Rb2MnI6 (Fm-3m)

This crystal was derived from K2MnCl6 (Fm-3m) by replacing Cl by I, then replacing K by Rb.

Method
The geometry is from r2SCAN (our DFT code, 500 eV cutoff) under symmetry constraints. Values from PBEsol (our DFT code), the machine-learned potential SevenNet-l3i5 and MS1 (VASP) follow a separate relaxation.

Computing times, on virtual CPUs of a shared Intel Xeon server
Method | k-points | One run
r2SCAN (our DFT code) | 5×5×5 | 2.5 min on 1 CPU
r2SCAN (GPAW) | 5×5×5 | not given
PBEsol (our DFT code) | 5×5×5 | 94 s on 1 CPU
r2SCAN (our DFT code, second run) | 5×5×5 | 65 s on 1 CPU
MS1 (VASP) | 5×5×5 | not given
HSEsol (our DFT code) | 3×3×3 | 1.7 min on 4 CPUs
HSE06 (our DFT code) | 5×5×5 | 86 s on 16 CPUs
SevenNet-l3i5 | n/a | under 1 s on 1 CPU
PBEsol+DMFT (w2dynamics) | 6×6×6 | not given
One run is the wall time to compute the 9-atom cell from scratch, at fixed geometry with those k-points, plus any analysis of its bands, orbitals and charges, which differs between methods. DMFT's k-points and times are for primitive cells, which can have fewer atoms, and one run covers its bands and all the iterations of its loop.

Spin-orbit coupling is left out of the properties listed below, though the crystal holds I. The formation energy's elemental references include the I2 molecule and antiferromagnetic fcc Mn. MS1 is a meta-GGA “made simple”, with one fitted parameter. MS1 typically makes a semiconductor's gap 0.6 eV too narrow. Bulk Rb2MnI6 was computed with parallel spins. At its relaxed geometry under PBEsol, the lower of two antiparallel starts ends within 15 meV per magnetic atom, so the true order is left open.

Properties
Band gap (eV): r2SCAN gives 0.00, PBEsol gives 0.00, MS1 gives 0.31
Formation energy (eV/atom): r2SCAN gives −1.187, PBEsol gives −1.029, SevenNet-l3i5 gives −0.963, MS1 gives −1.037
Spin moment per atom (μB): r2SCAN gives 0.34, PBEsol gives 0.35, MS1 gives 0.33
Volume per atom (Å³): r2SCAN gives 40.42, PBEsol gives 37.48, SevenNet-l3i5 gives 41.05, MS1 gives 42.62
Bulk modulus (GPa): PBEsol gives 13, SevenNet-l3i5 gives 8
Shear modulus (GPa): PBEsol gives 5, SevenNet-l3i5 gives 2
Debye temperature from elasticity (K): PBEsol gives 96, SevenNet-l3i5 gives 68

It has no band gap in r2SCAN. It has none in HSE06 either. Dynamical mean-field theory (PBEsol+DMFT in w2dynamics; U = 6.8 eV and J = 0.76 eV on Mn d; a static U of 3 eV on I p) describes the paramagnet at 600 K. Such results depend on U and J, and a gap is typically 0.6 eV off. The paramagnet is an insulator, whose states are 1% Mn d just below the gap and 24% just above. It has a gap of about 0.5 eV and unscreened d moments of up to 3.8 μB.

Stability
At 0 K, PBEsol finds no imaginary vibration at the zone centre.

Structure
Cubic, Fm-3m (No. 225), with a = 11.332 Å
I 24e (0, 0, 0.2405)
Rb 8c (1/4, 1/4, 1/4)
Mn 4a (0, 0, 0)

Mn has 6 I at 2.73 Å.